Computed properties of PtAg6CuAl8 (Pmmm)

This crystal was built from PtNi6CuAl8 (Pmmm; itself made from PtNi3Al4 by substitution) by replacing Ni by Ag.

VASP relaxed the cell in LDA, with PBE PAW potentials (Al, Cu, Ag, Pt), a 500 eV cutoff, Gaussian smearing of 0.1 eV.

Computing times, on virtual CPUs of a shared server
Method | k-points | One run
LDA (VASP) | 11×5×3 | 2.9 min on 4 CPUs
r2SCAN (VASP) | 11×5×3 | 7.4 min on 12 CPUs
One run is the wall time to compute the 16-atom cell from scratch, at fixed geometry with those k-points, plus any analysis of its bands, orbitals and charges, which differs between methods.

The cell's proportions changed by 32% as it relaxed. The density of states is a broadened average over interpolated bands, and can be 20% or more from the value at the Fermi level itself.

Orthorhombic, Pmmm (No. 47), with a = 2.851 Å, b = 5.630 Å, c = 15.118 Å
Al 4u (0, 0.256, 0.1102), 4u (0, 0.250, 0.3698)
Ag 2t (1/2, 1/2, 0.2406), 1h (1/2, 1/2, 1/2), 2s (1/2, 0, 0.2396), 1d (1/2, 0, 1/2)
Cu 1f (1/2, 1/2, 0)
Pt 1b (1/2, 0, 0)

Property | LDA
Formation energy (eV/atom) | −0.185
Volume per atom (Å³) | 15.17
Density of states within 0.4 eV of E_F (states/eV per atom) | 0.34

It has no band gap in LDA. The force field EAM disagrees on the volume per atom, giving 16.25 Å³. The machine-learned potential SevenNet-l3i5 has no result, as it relaxes the crystal to another structure.